Relaxed structures: ZrSeTe

Sheets with different numbers of (100) layers were taken from layered ZrSeTe, stacked as in the bulk. Indices refer to the conventional cell of the ordered crystal (P21/m). On the hexagonal axes of the simpler crystal in which Se and Te aren't told apart, (100) is of the type {0001}. Each sheet stands free in vacuum, and its atoms and in-plane lattice relaxed.

A sheet of ZrSeTe (P21/m), 1 layer, relaxed in r2SCAN+D3(BJ):
6
Lattice="3.9042 0 0 0 6.7447 0 0 0 16.6305" pbc="T T F"
Te 0.976 2.825 6.507
Se 2.928 6.159 6.798
Zr 2.928 1.629 8.329
Zr 0.976 5.116 8.301
Se 0.976 0.586 9.833
Te 2.928 3.92 10.123

A sheet of ZrSeTe (P21/m), 1 layer, relaxed in rVV10:
6
Lattice="3.9159 0 0 0 6.7808 0 0 0 16.6305" pbc="T T F"
Te 0.979 2.842 6.471
Se 2.937 6.193 6.757
Zr 2.937 1.635 8.334
Zr 0.979 5.146 8.297
Se 0.979 0.588 9.873
Te 2.937 3.939 10.159

A sheet of ZrSeTe (P21/m), 2 layers, relaxed in r2SCAN+D3(BJ):
12
Lattice="3.8972 0 0 0 6.7367 0 0 0 23.2206" pbc="T T F"
Te 0.974 2.825 6.498
Se 2.923 6.168 6.775
Zr 2.923 1.632 8.327
Zr 0.974 5.121 8.28
Se 0.974 0.586 9.837
Te 2.923 3.931 10.094
Te 0.974 2.59 13.126
Se 2.923 5.936 13.384
Zr 2.923 1.401 14.941
Zr 0.974 4.889 14.894
Se 0.974 0.354 16.445
Te 2.923 3.697 16.722

A sheet of ZrSeTe (P21/m), 2 layers, relaxed in rVV10:
12
Lattice="3.9159 0 0 0 6.7776 0 0 0 23.2206" pbc="T T F"
Te 0.979 2.855 6.454
Se 2.937 6.219 6.727
Zr 2.937 1.652 8.323
Zr 0.979 5.167 8.266
Se 0.979 0.601 9.87
Te 2.937 3.969 10.12
Te 0.979 2.593 13.1
Se 2.937 5.96 13.35
Zr 0.979 4.91 14.897
Zr 2.937 1.394 14.955
Se 0.979 0.342 16.494
Te 2.937 3.706 16.767
